Orthorhombic SrSnS2 from first principles

The starting structure is a calculated one from the Open Quantum Materials Database.

Method
The geometry is from PBEsol (our DFT code, 420 eV cutoff) under symmetry constraints. Single-point runs followed with the hybrid HSE06 (VASP) and r2SCAN (VASP). Values from the machine-learned potential SevenNet-l3i5 follow a separate relaxation.

Computing times, on virtual CPUs of a shared Intel Xeon server
Method | k-points | One run
PBEsol (our DFT code) | 6×2×6 | 39 s on 1 CPU
r2SCAN (VASP) | 6×2×6 | not given
HLE17 (VASP) | 6×2×6 | not given
HISS (our DFT code) | 5×2×5 | 82 s on 2 CPUs
HSE06 (VASP) | 5×2×5 | not given
SevenNet-l3i5 | n/a | under 1 s on 1 CPU
One run is the wall time to compute the 8-atom cell from scratch, at fixed geometry with those k-points, plus any analysis of its bands, orbitals and charges, which differs between methods. Semilocal runs correct the energies, forces and stresses of HISS (our DFT code) and HSE06 (VASP) for a coarse k-mesh, and a single run's time leaves them out.

The formation energy's elemental references include the S8 molecule. The HSE06 k-mesh is coarse, which can put its gap about 0.1 eV off.

Structure
{"space_group": "Pmn21 (No. 31)", "abc_angstrom": [4.142, 11.783, 4.173], "angles": [90, 90, 90], "sites": [["S", "2a", 0, 0.3801, 0.0589], ["S", "2a", 0, 0.8737, 0.998], ["Sr", "2a", 0, 0.1295, 0], ["Sn", "2a", 0, 0.623, 0.004]]}

Sr has 6 S at 2.93 to 3.01 Å; Sn has 6 S at 2.78 to 3.11 Å.

Properties
Property | Method and value
Band gap (eV) | PBEsol gives 0.56, HSE06 gives 0.92, r2SCAN gives 0.71
Formation energy (eV/atom) | PBEsol gives −1.323, SevenNet-l3i5 gives −1.265
Volume per atom (Å³) | PBEsol gives 25.46, SevenNet-l3i5 gives 27.12
Bulk modulus (GPa) | PBEsol gives 50, SevenNet-l3i5 gives 42
Harmonic-mean electron mass (m_e) | PBEsol gives 0.226, HSE06 gives 0.212, r2SCAN gives 0.216
Harmonic-mean hole mass (m_e) | HSE06 gives 0.17, r2SCAN gives 0.17

In PBEsol the gap is nearly direct; the valence edge is mainly S p and Sn s; the conduction edge is mainly Sn p. HLE17 in the program VASP disagrees on the band gap, giving 1.32 eV.

Stability
At 0 K, PBEsol finds no imaginary vibration at the zone centre.